Relaxed structures: GeSi2

Biaxial strain was applied to GeSi2 in the (001) plane. Positive strain is tensile. The atoms and the rest of the lattice relaxed, so that the only stress is the imposed one.

GeSi2 (I-4m2), relaxed in LDA (VASP):
{"group": "I-4m2", "cell": {"a": 3.883, "c": 16.442}, "sites": [["Ge", "4f", 0, 0.5, 0.0843], ["Si", "2b", 0, 0, 0.5], ["Si", "2d", 0, 0.5, 0.75], ["Si", "4e", 0, 0, 0.1691]]}

GeSi2 (I-4m2), -1% biaxial strain in the (001) plane, relaxed in PBEsol (GPAW):
{"group": "I-4m2", "cell": {"a": 3.864, "c": 16.662}, "sites": [["Ge", "4f", 0, 0.5, 0.0843], ["Si", "2b", 0, 0, 0.5], ["Si", "2d", 0, 0.5, 0.75], ["Si", "4e", 0, 0, 0.1691]]}

GeSi2 (I-4m2), -1% biaxial strain in the (001) plane, relaxed in LDA (VASP):
{"group": "I-4m2", "cell": {"a": 3.844, "c": 16.573}, "sites": [["Ge", "4f", 0, 0.5, 0.0843], ["Si", "2b", 0, 0, 0.5], ["Si", "2d", 0, 0.5, 0.75], ["Si", "4e", 0, 0, 0.169]]}

GeSi2 (I-4m2), -0.5% biaxial strain in the (001) plane, relaxed in PBEsol (GPAW):
{"group": "I-4m2", "cell": {"a": 3.884, "c": 16.597}, "sites": [["Ge", "4f", 0, 0.5, 0.5843], ["Si", "2a", 0, 0, 0], ["Si", "2c", 0, 0.5, 0.25], ["Si", "4e", 0, 0, 0.3309]]}

GeSi2 (I-4m2), -0.5% biaxial strain in the (001) plane, relaxed in LDA (VASP):
{"group": "I-4m2", "cell": {"a": 3.863, "c": 16.508}, "sites": [["Ge", "4f", 0, 0.5, 0.0843], ["Si", "2b", 0, 0, 0.5], ["Si", "2d", 0, 0.5, 0.75], ["Si", "4e", 0, 0, 0.169]]}

GeSi2 (I-4m2), -0.5% biaxial strain in the (001) plane, relaxed in SCAN (GPAW):
{"group": "I-4m2", "cell": {"a": 3.876, "c": 16.568}, "sites": [["Ge", "4f", 0, 0.5, 0.0842], ["Si", "2b", 0, 0, 0.5], ["Si", "2d", 0, 0.5, 0.75], ["Si", "4e", 0, 0, 0.1689]]}

GeSi2 (I-4m2), +0.5% biaxial strain in the (001) plane, relaxed in PBEsol (GPAW):
{"group": "I-4m2", "cell": {"a": 3.923, "c": 16.466}, "sites": [["Ge", "4f", 0, 0.5, 0.0843], ["Si", "2b", 0, 0, 0.5], ["Si", "2d", 0, 0.5, 0.75], ["Si", "4e", 0, 0, 0.1691]]}

GeSi2 (I-4m2), +0.5% biaxial strain in the (001) plane, relaxed in LDA (VASP):
{"group": "I-4m2", "cell": {"a": 3.902, "c": 16.377}, "sites": [["Ge", "4f", 0, 0.5, 0.0843], ["Si", "2b", 0, 0, 0.5], ["Si", "2d", 0, 0.5, 0.75], ["Si", "4e", 0, 0, 0.1691]]}

GeSi2 (I-4m2), +0.5% biaxial strain in the (001) plane, relaxed in SCAN (GPAW):
{"group": "I-4m2", "cell": {"a": 3.915, "c": 16.447}, "sites": [["Ge", "4f", 0, 0.5, 0.0842], ["Si", "2b", 0, 0, 0.5], ["Si", "2d", 0, 0.5, 0.75], ["Si", "4e", 0, 0, 0.169]]}

GeSi2 (I-4m2), +1% biaxial strain in the (001) plane, relaxed in PBEsol (GPAW):
{"group": "I-4m2", "cell": {"a": 3.942, "c": 16.4}, "sites": [["Ge", "4f", 0, 0.5, 0.0843], ["Si", "2b", 0, 0, 0.5], ["Si", "2d", 0, 0.5, 0.75], ["Si", "4e", 0, 0, 0.1691]]}

GeSi2 (I-4m2), +1% biaxial strain in the (001) plane, relaxed in LDA (VASP):
{"group": "I-4m2", "cell": {"a": 3.921, "c": 16.31}, "sites": [["Ge", "4f", 0, 0.5, 0.0843], ["Si", "2b", 0, 0, 0.5], ["Si", "2d", 0, 0.5, 0.75], ["Si", "4e", 0, 0, 0.1691]]}

GeSi2 (I-4m2), +1% biaxial strain in the (001) plane, relaxed in SCAN (GPAW):
{"group": "I-4m2", "cell": {"a": 3.934, "c": 16.386}, "sites": [["Ge", "4f", 0, 0.5, 0.0842], ["Si", "2b", 0, 0, 0.5], ["Si", "2d", 0, 0.5, 0.75], ["Si", "4e", 0, 0, 0.169]]}

GeSi2 (I-4m2), +1% biaxial strain in the (001) plane, other dimensions held, relaxed in PBEsol (GPAW):
{"group": "I-4m2", "cell": {"a": 3.942, "c": 16.532}, "sites": [["Ge", "4f", 0, 0.5, 0.0843], ["Si", "2b", 0, 0, 0.5], ["Si", "2d", 0, 0.5, 0.75], ["Si", "4e", 0, 0, 0.1691]]}

GeSi2 (I-4m2), +1% biaxial strain in the (001) plane, other dimensions held, relaxed in LDA (VASP):
{"group": "I-4m2", "cell": {"a": 3.921, "c": 16.442}, "sites": [["Ge", "4f", 0, 0.5, 0.0843], ["Si", "2b", 0, 0, 0.5], ["Si", "2d", 0, 0.5, 0.75], ["Si", "4e", 0, 0, 0.1691]]}

GeSi2 (I-4m2), +1% biaxial strain in the (001) plane, other dimensions held, relaxed in SCAN (GPAW):
{"group": "I-4m2", "cell": {"a": 3.934, "c": 16.507}, "sites": [["Ge", "4f", 0, 0.5, 0.0842], ["Si", "2b", 0, 0, 0.5], ["Si", "2d", 0, 0.5, 0.75], ["Si", "4e", 0, 0, 0.169]]}
